Relaxed structures: Sc2InN3

One point defect at a time was put into Sc2InN3: Sc vacancy; In-on-Sc antisite. The perfect cell has 30 atoms. Its lattice was held, and the atoms relaxed.

A neutral In-on-Sc antisite in Sc2InN3 (I4/mmm), 30-atom cell, relaxed in PBE (VASP):
{"group": "I4", "cell": {"a": 7.236, "c": 13.834}, "sites": [["In", "2a", 0, 0, 0.2019], ["In", "2a", 0, 0, 0.8684], ["In", "8c", 0.1007, 0.6986, 0.6992], ["N", "2a", 0, 0, 0.0343], ["N", "2a", 0, 0, 0.372], ["N", "2a", 0, 0, 0.7], ["N", "8c", 0.1014, 0.7001, 0.5281], ["N", "8c", 0.1015, 0.6993, 0.1997], ["N", "8c", 0.1035, 0.6916, 0.8712], ["Sc", "2a", 0, 0, 0.5306], ["Sc", "8c", 0.0998, 0.6996, 0.3679], ["Sc", "8c", 0.1004, 0.7001, 0.032]]}
